Crystal record: Ca2HgCuP2 (P-6m2)

Ca2HgCuP2 was built from Ca2AuCuP2 (P-6m2) by replacing Au by Hg.

Our DFT code relaxed the cell in r2SCAN, with our DFT code's soft PAW datasets, plane waves to 500 eV, Gaussian smearing of 0.1 eV. A copy was also relaxed with the hybrid HSE06 (our DFT code), PBEsol (our DFT code) and the machine-learned potential PET-MAD-S 1.6.

Computing times, on virtual CPUs of a shared AMD EPYC server
Method | k-points | One run
r2SCAN (our DFT code) | 10×10×5 | 42 s on 1 CPU
r2SCAN (VASP) | 10×10×5 | not given
PBEsol (our DFT code) | 10×10×5 | 29 s on 1 CPU
r2SCAN+SOC (our DFT code) | 10×10×5 | 79 s on 1 CPU
HSE06 (our DFT code) | 8×8×4 | 67 s on 4 CPUs
PET-MAD-S 1.6 | n/a | under 1 s on 1 CPU
One run is the wall time to compute the 6-atom cell from scratch, at fixed geometry with those k-points, plus any analysis of its bands, orbitals and charges, which differs between methods.

A machine-learned potential finds that this structure, once disturbed, distorts and gains at least 63 meV per atom. The formation energy's elemental references include orthorhombic P. HSE06 tends to make a metal's bands too wide and its moments too large, so a GGA is often nearer to measurement. The density of states is a broadened average over interpolated bands, and can be 20% or more from the value at the Fermi level itself.

The crystal is hexagonal (P-6m2). Its primitive cell in extended XYZ format, in Å:
6
Lattice="2.0817 0 3.6056 -4.1633 0 0 0 -8.3286 0" pbc="T T T"
P -2.082 -4.164 1.202
P 0 0 2.404
Ca 0 -1.91 0
Ca 0 -6.419 0
Cu -2.082 0 1.202
Hg 0 -4.164 2.404

Property | r2SCAN | HSE06 | PBEsol | PET-MAD-S 1.6
Formation energy (eV/atom) | −0.677 | −0.632 | −0.633 | −0.696
Volume per atom (Å³) | 20.84 | 21.09 | 20.25 | 20.72
Bulk modulus (GPa) | n/a | 60 | 66 | 63
Density of states at E_F (states/eV per atom) | 0.43 | 0.33 | 0.49 | n/a
Shear modulus (GPa) | n/a | 25 | 27 | 25
Debye temperature from elasticity (K) | n/a | 262 | 271 | 260
Highest phonon at Γ (cm⁻¹) | 325 | 321 | 333 | 283

It has no band gap in r2SCAN. It has none in HSE06 either. VdW-DF2 in the program VASP disagrees on the volume per atom, giving 22.94 Å³.

At 0 K, r2SCAN finds it unstable, with imaginary vibration at the zone centre (down to 144i cm⁻¹).